Relaxed structures: LaScP2

Films of LaScP2 were cut with (10-10) or (11-20) faces. Each has the bulk's composition, and bare surfaces. Indices refer to the conventional cell of the ordered crystal (R-3m). The in-plane lattice was held at the bulk's, and all atoms relaxed.

The (10-10) surface of LaScP2 (R-3m), 11.5 Å film, relaxed in PBEsol:
40
Lattice="3.9816 0 0 0 19.3692 0 0 0 23.3445" pbc="T T F"
P 1.991 4.463 6.392
La 1.991 7.403 6.657
P 1.991 10.313 6.917
Sc 1.991 15.841 7.018
P 0 17.289 7.48
Sc 0 3.669 7.761
P 0 8.937 7.944
La 0 12.353 7.909
La 1.991 19.175 8.548
P 1.991 5.129 8.566
P 1.991 14.323 8.925
P 0 1.766 9.466
Sc 1.991 9.783 9.524
La 0 6.807 9.989
Sc 0 15.929 9.992
P 0 11.187 10.463
Sc 1.991 3.228 10.688
P 1.991 17.477 10.872
P 1.991 8.273 11.535
La 1.991 12.941 11.47
P 0 4.64 11.81
La 0 19.341 11.875
P 0 14.805 12.473
Sc 0 9.685 12.656
P 1.991 1.726 12.882
La 1.991 6.106 13.356
Sc 1.991 16.353 13.353
Sc 0 3.13 13.82
P 1.991 11.146 13.879
P 0 17.959 14.419
P 0 7.784 14.779
La 0 13.107 14.796
La 1.991 0.56 15.435
P 1.991 3.976 15.401
Sc 1.991 9.244 15.583
P 1.991 14.993 15.864
Sc 0 16.441 16.327
P 0 2.6 16.427
La 0 5.509 16.688
P 0 8.45 16.953

The (11-20) surface of LaScP2 (R-3m), 11.9 Å film, relaxed in PBEsol:
24
Lattice="6.8534 -0.0001 0 -2.3131 6.4968 0 0 0 22.954" pbc="T T F"
P 1.416 1.611 6.499
La -1.157 3.248 6.464
P 3.125 4.885 6.499
Sc 3.427 0 6.869
La 0 0 8.415
Sc 2.27 3.248 8.42
P 4.458 1.665 8.466
P 0.082 4.832 8.466
Sc 3.427 0 10.542
P 1.33 1.689 10.473
La -1.157 3.248 10.545
P 3.21 4.808 10.473
La 0 0 12.409
Sc 2.27 3.248 12.412
P 4.367 1.56 12.481
P 0.174 4.937 12.481
Sc 3.427 0 14.534
P 1.239 1.584 14.488
La -1.157 3.248 14.539
P 3.302 4.913 14.488
Sc 2.27 3.248 16.085
La 0 0 16.49
P 4.281 1.637 16.455
P 0.259 4.86 16.455
